Computed properties of Fe3Pt2Pd3Ni4 (P2/m)

The starting structure is that of Ni3Fe (Pm-3m), with 2/9 of the Ni replaced by Pt and 1/3 of the Ni replaced by Pd in one ordered arrangement.

How was it computed?
The DFT code relaxed the cell in PBEsol, with the DFT code's soft PAW datasets, plane waves to 420 eV, Gaussian smearing of 0.1 eV. That geometry also served for r2SCAN. A copy was also relaxed with the machine-learned potential PET-OMat-S.

Computing times, on virtual CPUs of a shared Intel Xeon (Granite Rapids) server
Method | k-points | One run
PBEsol | 6×9×4 | 56 s on 16 CPUs
r2SCAN | 6×9×4 | 2.2 min on 8 CPUs
PET-OMat-S | n/a | under 1 s on 1 CPU
One run is the wall time to compute the 12-atom cell from scratch, at fixed geometry with those k-points, plus any analysis of its bands, orbitals and charges, which differs between methods.

The density of states is a broadened average over interpolated bands, and can be 20% or more from the value at the Fermi level itself. Bulk Fe3Pt2Pd3Ni4 was computed with parallel spins. At its relaxed geometry under PBEsol, the lower of two antiparallel starts ends about 25 meV per magnetic atom higher, and no other order was tried.

Where are the atoms?
Monoclinic, P2/m (No. 10), with a = 5.267 Å, b = 3.660 Å, c = 8.297 Å, β = 107.8°
Fe 2m (0.159, 0, 0.332), 1d (1/2, 0, 0)
Ni 2m (0.323, 0, 0.673), 2n (0.162, 1/2, 0.830)
Pd 1f (0, 1/2, 1/2), 1h (1/2, 1/2, 1/2), 1a (0, 0, 0)
Pt 2n (0.348, 1/2, 0.167)

What does the calculation predict?
Property | Method and value
Formation energy (eV/atom) | PBEsol gives −0.095, PET-OMat-S gives −0.120
Bulk modulus (GPa) | PET-OMat-S gives 151
Density of states within 0.4 eV of E_F (states/eV per atom) | PBEsol gives 0.91, r2SCAN gives 0.62

What is known of its stability?
At 0 K, PET-OMat-S finds no imaginary vibration in a supercell of 48 atoms.